Relaxed structures: MgMnBi2S4Br2

In MgMnBi2S4Br2, one S atom in 12 (4-fold site) was replaced by P or As. All runs used one cell of 30 atoms, in which the atoms and the lattice relaxed.

MgMnBi2S4Br2 (C2/m), spin-polarized, not the ground state, relaxed in r2SCAN+rVV10:
{"group": "C2/m", "cell": {"a": 12.595, "b": 3.913, "c": 9.496, "beta": 91.26}, "sites": [["Bi", "4i", 0.2151, 0.5, 0.3021], ["Br", "4i", 0.1353, 0.5, 0.9363], ["Mg", "2a", 0, 0, 0], ["Mn", "2c", 0, 0, 0.5], ["S", "4i", 0.0715, 0, 0.256], ["S", "4i", 0.1372, 0.5, 0.5538]]}

P substituting for S (4-fold site) in MgMnBi2S4Br2 (C2/m), 1 in 12, spin-polarized, not the ground state, relaxed in r2SCAN:
30
Lattice="6.3543 -5.8783 0.0541 -6.3543 -5.8783 -0.0541 0.1819 0 -9.6045" pbc="T T T"
Mg 0.177 -7.84 -9.597
Mg 0.177 -3.916 -9.597
Br -1.57 -9.791 -9.06
Br -1.57 -1.965 -9.06
Br -1.536 -5.878 -9.004
S 1.053 -7.827 -7.135
P -5.426 -5.878 -7.086
S 1.053 -3.93 -7.135
Bi -3.592 -7.768 -6.755
Bi -3.592 -3.988 -6.755
Bi 2.852 -5.878 -6.674
S -1.534 -9.867 -5.309
S -1.611 -5.878 -5.321
S -1.534 -1.889 -5.309
Mn 0.092 -7.831 -4.811
Mn -6.252 -5.878 -4.815
Mn 0.092 -3.926 -4.811
S 1.83 -9.801 -4.257
S 1.844 -5.878 -4.283
S 1.83 -1.956 -4.257
Bi 3.723 -7.842 -2.915
Bi -2.633 -5.878 -2.945
Bi 3.723 -3.914 -2.915
S -0.854 -7.837 -2.471
S -0.854 -3.92 -2.471
S 5.531 -5.878 -2.44
Br 1.702 -9.823 -0.556
Br 1.703 -5.878 -0.616
Br 1.702 -1.934 -0.556
Mg 6.292 -5.878 0.046

P substituting for S (4-fold site) in MgMnBi2S4Br2 (C2/m), 1 in 12, spin-polarized, not the ground state, relaxed in PBEsol:
30
Lattice="6.2147 -5.8203 0.0634 -6.2147 -5.8203 -0.0634 0.1621 0 -9.4074" pbc="T T T"
Mg 0.159 -7.765 -9.399
Mg 0.159 -3.876 -9.399
Br -1.586 -9.694 -8.876
Br -1.586 -1.946 -8.876
Br -1.562 -5.82 -8.832
S 1.004 -7.746 -6.963
P -5.337 -5.82 -6.951
S 1.004 -3.894 -6.963
Bi -3.474 -7.685 -6.647
Bi -3.474 -3.956 -6.647
Bi 2.855 -5.82 -6.546
S -1.497 -9.77 -5.217
S -1.57 -5.82 -5.24
S -1.497 -1.871 -5.217
Mn 0.077 -7.758 -4.714
Mn -6.131 -5.82 -4.731
Mn 0.077 -3.882 -4.714
S 1.771 -5.82 -4.169
S 1.762 -9.698 -4.148
S 1.762 -1.942 -4.148
Bi -2.647 -5.82 -2.869
Bi 3.569 -7.765 -2.814
Bi 3.569 -3.876 -2.814
S -0.821 -7.756 -2.444
S 5.416 -5.82 -2.389
S -0.821 -3.885 -2.444
Br 1.718 -9.712 -0.557
Br 1.713 -5.82 -0.59
Br 1.718 -1.928 -0.557
Mg 6.179 -5.82 0.061

P substituting for S (4-fold site) in MgMnBi2S4Br2 (C2/m), 1 in 12, spin-polarized, not the ground state, relaxed in r2SCAN+rVV10:
30
Lattice="6.2851 -5.8568 0.063 -6.2851 -5.8568 -0.063 0.1656 0 -9.5173" pbc="T T T"
Mg 0.162 -7.813 -9.51
Mg 0.162 -3.901 -9.51
Br -1.584 -9.755 -8.971
Br -1.584 -1.958 -8.971
Br -1.55 -5.857 -8.918
S 1.031 -7.798 -7.079
S 1.031 -3.915 -7.079
P -5.375 -5.857 -7.041
Bi -3.535 -7.74 -6.716
Bi -3.535 -3.974 -6.716
Bi 2.843 -5.857 -6.627
S -1.532 -9.83 -5.269
S -1.606 -5.857 -5.281
S -1.532 -1.884 -5.269
Mn 0.082 -7.804 -4.769
Mn -6.192 -5.857 -4.781
Mn 0.082 -3.91 -4.769
S 1.803 -9.763 -4.209
S 1.816 -5.857 -4.236
S 1.803 -1.951 -4.209
Bi 3.645 -7.813 -2.861
Bi -2.635 -5.857 -2.9
Bi 3.645 -3.9 -2.861
S -0.846 -7.809 -2.44
S 5.466 -5.857 -2.401
S -0.846 -3.905 -2.44
Br 1.705 -9.786 -0.563
Br 1.706 -5.857 -0.617
Br 1.705 -1.928 -0.563
Mg 6.228 -5.857 0.058

As substituting for S (4-fold site) in MgMnBi2S4Br2 (C2/m), 1 in 12, spin-polarized, not the ground state, relaxed in r2SCAN:
30
Lattice="6.3557 -5.8814 0.0673 -6.3557 -5.8814 -0.0673 0.1619 0 -9.6784" pbc="T T T"
Mg 0.159 -7.843 -9.669
Mg 0.159 -3.92 -9.669
Br -1.591 -9.788 -9.135
Br -1.55 -5.881 -9.07
Br -1.591 -1.975 -9.135
S 1.052 -7.828 -7.184
As -5.48 -5.881 -7.191
S 1.052 -3.935 -7.184
Bi -3.572 -7.798 -6.795
Bi -3.572 -3.964 -6.795
Bi 2.836 -5.881 -6.709
S -1.608 -5.881 -5.356
S -1.534 -9.872 -5.328
S -1.534 -1.891 -5.328
Mn 0.088 -7.838 -4.843
Mn 0.088 -3.925 -4.843
Mn 6.434 -5.881 -4.679
S 1.83 -9.801 -4.292
S 1.836 -5.881 -4.315
S 1.83 -1.962 -4.292
Bi -2.625 -5.881 -2.979
Bi 3.697 -7.864 -2.935
Bi 3.697 -3.899 -2.935
S -0.861 -7.84 -2.49
S -0.861 -3.922 -2.49
S 5.488 -5.881 -2.439
Br 1.692 -9.827 -0.578
Br 1.701 -5.881 -0.619
Br 1.692 -1.936 -0.578
Mg 6.266 -5.881 -0.027

As substituting for S (4-fold site) in MgMnBi2S4Br2 (C2/m), 1 in 12, spin-polarized, not the ground state, relaxed in PBEsol:
30
Lattice="6.2127 -5.8242 0.0754 -6.2127 -5.8242 -0.0754 0.1438 0 -9.4775" pbc="T T T"
Mg 0.146 -7.769 -9.466
Mg 0.146 -3.88 -9.466
Br -1.605 -9.693 -8.949
Br -1.574 -5.824 -8.891
Br -1.605 -1.955 -8.949
S 1.005 -7.75 -7.011
As -5.394 -5.824 -7.05
S 1.005 -3.899 -7.011
Bi -3.451 -7.712 -6.685
Bi -3.451 -3.936 -6.685
Bi 2.84 -5.824 -6.577
S -1.566 -5.824 -5.274
S -1.497 -9.779 -5.234
S -1.497 -1.869 -5.234
Mn 0.074 -7.765 -4.745
Mn 0.074 -3.883 -4.745
Mn 6.272 -5.824 -4.576
S 1.759 -9.707 -4.181
S 1.764 -5.824 -4.198
S 1.759 -1.942 -4.181
Bi -2.635 -5.824 -2.9
Bi 3.54 -7.789 -2.832
Bi 3.54 -3.859 -2.832
S -0.825 -7.763 -2.46
S -0.825 -3.885 -2.46
S 5.37 -5.824 -2.394
Br 1.71 -9.72 -0.578
Br 1.712 -5.824 -0.596
Br 1.71 -1.929 -0.578
Mg 6.153 -5.824 -0.011

As substituting for S (4-fold site) in MgMnBi2S4Br2 (C2/m), 1 in 12, spin-polarized, not the ground state, relaxed in r2SCAN+rVV10:
30
Lattice="6.2849 -5.8605 0.0746 -6.2849 -5.8605 -0.0746 0.148 0 -9.5835" pbc="T T T"
Mg 0.148 -7.816 -9.574
Mg 0.148 -3.905 -9.574
Br -1.604 -9.753 -9.039
Br -1.564 -5.86 -8.977
Br -1.604 -1.968 -9.039
S 1.031 -7.8 -7.124
As -5.426 -5.86 -7.137
S 1.031 -3.921 -7.124
Bi -3.513 -7.769 -6.752
Bi -3.513 -3.952 -6.752
Bi 2.829 -5.86 -6.658
S -1.533 -9.836 -5.285
S -1.603 -5.86 -5.312
S -1.533 -1.885 -5.285
Mn 0.08 -7.811 -4.798
Mn 0.08 -3.91 -4.798
Mn 6.355 -5.86 -4.625
S 1.809 -5.86 -4.264
S 1.803 -9.766 -4.241
S 1.803 -1.955 -4.241
Bi 3.62 -7.835 -2.879
Bi -2.625 -5.86 -2.93
Bi 3.62 -3.886 -2.879
S -0.851 -7.814 -2.457
S -0.851 -3.907 -2.457
S 5.424 -5.86 -2.4
Br 1.696 -9.792 -0.581
Br 1.705 -5.86 -0.621
Br 1.696 -1.929 -0.581
Mg 6.202 -5.86 -0.011
